Relaxed structures: Be2SeTe

In Be2SeTe, one Te atom in 16 was replaced by P, I or Bi. All runs used one cell of 64 atoms, in which the atoms and the lattice relaxed.

P substituting for Te in Be2SeTe (I-42d), 1 in 16, relaxed in r2SCAN:
{"group": "I-4", "cell": {"a": 10.776, "c": 21.557}, "sites": [["Be", "8g", 0.1097, 0.1271, 0.5633], ["Be", "8g", 0.1107, 0.6247, 0.0628], ["Be", "8g", 0.1109, 0.3766, 0.6946], ["Be", "8g", 0.1115, 0.6253, 0.5631], ["Be", "8g", 0.1127, 0.1241, 0.0632], ["Be", "8g", 0.125, 0.8594, 0.6875], ["Be", "8g", 0.1261, 0.8608, 0.1876], ["Be", "8g", 0.1272, 0.3592, 0.188], ["P", "2d", 0, 0.5, 0.75], ["Se", "2a", 0, 0, 0], ["Se", "2b", 0, 0, 0.5], ["Se", "4f", 0, 0.5, 0.5], ["Se", "8g", 0.0002, 0.7467, 0.6263], ["Se", "8g", 0.0006, 0.2498, 0.1252], ["Se", "8g", 0.247, 0.2529, 0.7501], ["Te", "2c", 0, 0.5, 0.25], ["Te", "4e", 0, 0, 0.2501], ["Te", "8g", 0.0001, 0.2525, 0.8736], ["Te", "8g", 0.0005, 0.7507, 0.3748], ["Te", "8g", 0.2495, 0.7496, 0.9999]]}

P substituting for Te in Be2SeTe (I-42d), 1 in 16, relaxed in PBEsol:
{"group": "I-4", "cell": {"a": 10.687, "c": 21.386}, "sites": [["Be", "8g", 0.1096, 0.1271, 0.5633], ["Be", "8g", 0.1106, 0.6247, 0.0628], ["Be", "8g", 0.1112, 0.376, 0.6944], ["Be", "8g", 0.1113, 0.6253, 0.5631], ["Be", "8g", 0.1125, 0.124, 0.0632], ["Be", "8g", 0.1249, 0.8593, 0.6875], ["Be", "8g", 0.126, 0.8607, 0.1876], ["Be", "8g", 0.1272, 0.3591, 0.188], ["P", "2d", 0, 0.5, 0.75], ["Se", "2a", 0, 0, 0], ["Se", "2b", 0, 0, 0.5], ["Se", "4f", 0, 0.5, 0.5001], ["Se", "8g", 0.0002, 0.2534, 0.6264], ["Se", "8g", 0.0005, 0.2499, 0.1252], ["Se", "8g", 0.2468, 0.2531, 0.7499], ["Te", "2c", 0, 0.5, 0.25], ["Te", "4e", 0, 0, 0.2501], ["Te", "8g", 0.0002, 0.7474, 0.8736], ["Te", "8g", 0.0003, 0.7507, 0.3748], ["Te", "8g", 0.2496, 0.7497, 0.9999]]}

I substituting for Te in Be2SeTe (I-42d), 1 in 16, relaxed in r2SCAN:
{"group": "I-4", "cell": {"a": 10.84, "c": 21.587}, "sites": [["Be", "8g", 0.1102, 0.6244, 0.562], ["Be", "8g", 0.1104, 0.1257, 0.0622], ["Be", "8g", 0.1111, 0.6252, 0.0626], ["Be", "8g", 0.1119, 0.124, 0.5622], ["Be", "8g", 0.1239, 0.8612, 0.1876], ["Be", "8g", 0.1241, 0.3616, 0.1872], ["Be", "8g", 0.1246, 0.8619, 0.6877], ["Be", "8g", 0.1343, 0.3513, 0.6834], ["I", "2d", 0, 0.5, 0.75], ["Se", "2a", 0, 0, 0], ["Se", "2b", 0, 0, 0.5], ["Se", "4f", 0, 0.5, 0.0003], ["Se", "8g", 0, 0.7504, 0.625], ["Se", "8g", 0.0001, 0.7501, 0.125], ["Se", "8g", 0.2493, 0.7494, 0.2497], ["Te", "2c", 0, 0.5, 0.25], ["Te", "4e", 0, 0, 0.2499], ["Te", "8g", 0.0003, 0.2501, 0.3749], ["Te", "8g", 0.0004, 0.2499, 0.8751], ["Te", "8g", 0.2498, 0.7498, 0.5002]]}

I substituting for Te in Be2SeTe (I-42d), 1 in 16, relaxed in PBEsol:
{"group": "I-4", "cell": {"a": 10.752, "c": 21.406}, "sites": [["Be", "8g", 0.1102, 0.6245, 0.562], ["Be", "8g", 0.1105, 0.1256, 0.0623], ["Be", "8g", 0.1109, 0.6251, 0.0627], ["Be", "8g", 0.1116, 0.1243, 0.5623], ["Be", "8g", 0.1239, 0.8609, 0.1876], ["Be", "8g", 0.1243, 0.3612, 0.1873], ["Be", "8g", 0.1247, 0.8618, 0.6876], ["Be", "8g", 0.1333, 0.3524, 0.6839], ["I", "2d", 0, 0.5, 0.75], ["Se", "2a", 0, 0, 0], ["Se", "2b", 0, 0, 0.5], ["Se", "4f", 0, 0.5, 0.0003], ["Se", "8g", 0, 0.2499, 0.125], ["Se", "8g", 0.0004, 0.7503, 0.625], ["Se", "8g", 0.2494, 0.7494, 0.2495], ["Te", "2c", 0, 0.5, 0.25], ["Te", "4e", 0, 0, 0.2499], ["Te", "8g", 0.0001, 0.2501, 0.3749], ["Te", "8g", 0.0007, 0.2499, 0.8752], ["Te", "8g", 0.2499, 0.75, 0.5001]]}

Bi substituting for Te in Be2SeTe (I-42d), 1 in 16, spin-polarized, relaxed in r2SCAN:
{"group": "I-4", "cell": {"a": 10.863, "c": 21.548}, "sites": [["Be", "8g", 0.1101, 0.6249, 0.5632], ["Be", "8g", 0.111, 0.6253, 0.0623], ["Be", "8g", 0.1115, 0.1245, 0.5623], ["Be", "8g", 0.1117, 0.1249, 0.0625], ["Be", "8g", 0.1235, 0.3623, 0.1874], ["Be", "8g", 0.1244, 0.8611, 0.1872], ["Be", "8g", 0.1252, 0.8621, 0.6872], ["Be", "8g", 0.1302, 0.3534, 0.6892], ["Bi", "2d", 0, 0.5, 0.75], ["Se", "2a", 0, 0, 0], ["Se", "2b", 0, 0, 0.5], ["Se", "4f", 0, 0.5, 0.5003], ["Se", "8g", 0.0002, 0.2497, 0.1247], ["Se", "8g", 0.0008, 0.2488, 0.6253], ["Se", "8g", 0.2462, 0.2535, 0.2507], ["Te", "2c", 0, 0.5, 0.25], ["Te", "4e", 0, 0, 0.25], ["Te", "8g", 0.0002, 0.7494, 0.3753], ["Te", "8g", 0.0006, 0.7484, 0.8741], ["Te", "8g", 0.2496, 0.2502, 0.9997]]}

Bi substituting for Te in Be2SeTe (I-42d), 1 in 16, spin-polarized, relaxed in PBEsol:
{"group": "I-4", "cell": {"a": 10.776, "c": 21.358}, "sites": [["Be", "8g", 0.1099, 0.6249, 0.5631], ["Be", "8g", 0.1108, 0.6253, 0.0623], ["Be", "8g", 0.1114, 0.1245, 0.5623], ["Be", "8g", 0.1116, 0.1249, 0.0626], ["Be", "8g", 0.1234, 0.3621, 0.1874], ["Be", "8g", 0.1245, 0.861, 0.1873], ["Be", "8g", 0.1252, 0.8618, 0.6873], ["Be", "8g", 0.1294, 0.3538, 0.689], ["Bi", "2d", 0, 0.5, 0.75], ["Se", "2a", 0, 0, 0], ["Se", "2b", 0, 0, 0.5], ["Se", "4f", 0, 0.5, 0.5002], ["Se", "8g", 0.0002, 0.2496, 0.1247], ["Se", "8g", 0.0007, 0.2489, 0.6252], ["Se", "8g", 0.2463, 0.2534, 0.2506], ["Te", "2c", 0, 0.5, 0.25], ["Te", "4e", 0, 0, 0.25], ["Te", "8g", 0.0002, 0.7494, 0.3753], ["Te", "8g", 0.0005, 0.7482, 0.8741], ["Te", "8g", 0.2496, 0.2501, 0.9997]]}
